Relaxed structures: Pt2Si

In Pt2Si, a fraction x of the Si atoms was replaced by Ge. Every composition used one cell of 12 atoms with 4 of these sites, and the atoms and the lattice relaxed.

Pt4SiGe (Cmmm), relaxed in PBE:
{"group": "Cmmm", "cell": {"a": 5.641, "b": 6.177, "c": 5.66}, "sites": [["Ge", "2a", 0, 0, 0], ["Pt", "8m", 0.25, 0.25, 0.2558], ["Si", "2c", 0, 0.5, 0.5]]}

Pt2Ge (I4/mmm), relaxed in PBE:
{"group": "I4/mmm", "cell": {"a": 3.996, "c": 6.419}, "sites": [["Ge", "2a", 0, 0, 0], ["Pt", "4d", 0, 0.5, 0.25]]}
